NbRuCoAl (Pmmm)

NbRuCoAl was derived from TaRuCoCu (Pmmm) by replacing Cu by Al, then replacing Ta by Nb.

We optimised the atoms and lattice with plane-wave PBEsol in VASP, keeping the symmetry. For comparison we relaxed it with the hybrid HSE06 (our DFT code) and the machine-learned potential PET-OMat-S.

Computing times, on virtual CPUs of a shared AMD EPYC server
Method | k-points | One run
PBEsol (VASP) | 11×8×8 | not given
r2SCAN (our DFT code) | 11×8×8 | 34 s on 1 CPU
HSE06 (our DFT code) | 9×7×7 | 34 s on 4 CPUs
HSEsol (our DFT code) | 9×7×7 | 36 s on 4 CPUs
PET-OMat-S | n/a | under 1 s on 1 CPU
PBEsol+DMFT (w2dynamics) | 16×12×12 | not given
One run is the wall time to compute the 4-atom cell from scratch, at fixed geometry with those k-points, plus any analysis of its bands, orbitals and charges, which differs between methods. DMFT's k-points and times are for primitive cells, which can have fewer atoms, and one run covers its bands and all the iterations of its loop.

The anisotropy is the energy with the spins across an axis, as a mean over such directions, less that with them along it. Here that axis is the orthorhombic axis of 4.23 Å. It is the spin-orbit part alone, with no dipolar or shape energy, for a perfectly ordered crystal at 0 K, from the magnetic force theorem on a finer k-mesh than the one listed (in the first method, 21×15×15). In tests on 17 metals, PBEsol gave the measured sign for 16, but came within a factor of two for only 10. HSE06 tends to make a metal's bands too wide and its moments too large, so a GGA is often nearer to measurement. Bulk NbRuCoAl was computed with parallel spins. At its relaxed geometry under PBEsol, the lower of two antiparallel starts ends within 15 meV per magnetic atom, so the true order is left open.

Orthorhombic, Pmmm (No. 47), with a = 3.063 Å, b = 4.210 Å, c = 4.228 Å
Co 1f (1/2, 1/2, 0)
Al 1g (0, 1/2, 1/2)
Ru 1d (1/2, 0, 1/2)
Nb 1a (0, 0, 0)

At 0 K, PBEsol finds no imaginary vibration at the zone centre.

Property | PBEsol | HSE06 | PET-OMat-S
Formation energy (eV/atom) | −0.409 | −0.582 | −0.397
Spin moment per atom (μB) | 0.17 | 0.28 | n/a
Volume per atom (Å³) | 13.63 | 14.07 | 14.19
Magnetocrystalline anisotropy (positive for an easy axis), in meV/atom | 0.018 | n/a | n/a
Magnetocrystalline anisotropy per volume (positive for an easy axis), in MJ/m³ | 0.22 | n/a | n/a

It has no band gap in PBEsol, and the states at the Fermi level are mainly Co d and Nb d. It has none in HSE06 or HSEsol either. Dynamical mean-field theory (PBEsol+DMFT in w2dynamics; U = 7.3 eV and J = 0.88 eV on Co d; U = 3 eV and J = 0.48 eV on Nb d; U = 4.7 eV and J = 0.62 eV on Ru d) describes the paramagnet at 600 K. Such results depend on U and J. The paramagnet is a Fermi liquid. It has a mass enhancement of 1.6 and no large unscreened d moment.